Relaxed structures: In4AlP4As

In In4AlP4As, every P atom was replaced by N or Sb. Each began in the structure of In4AlP4As, and the atoms and the lattice relaxed within its symmetry.

In4AlP4As (I-4m2), relaxed in r2SCAN (VASP):
{"group": "I-4m2", "cell": {"a": 4.137, "c": 29.284}, "sites": [["Al", "2a", 0, 0, 0], ["As", "2c", 0, 0.5, 0.25], ["In", "4e", 0, 0, 0.1957], ["In", "4e", 0, 0, 0.4061], ["P", "4f", 0, 0.5, 0.0425], ["P", "4f", 0, 0.5, 0.6448]]}

In4AlN4As (I-4m2), relaxed in PBEsol (VASP):
{"group": "I-4m2", "cell": {"a": 3.559, "c": 25.789}, "sites": [["Al", "2a", 0, 0, 0], ["As", "2c", 0, 0.5, 0.25], ["In", "4e", 0, 0, 0.1773], ["In", "4e", 0, 0, 0.4191], ["N", "4f", 0, 0.5, 0.0327], ["N", "4f", 0, 0.5, 0.6297]]}
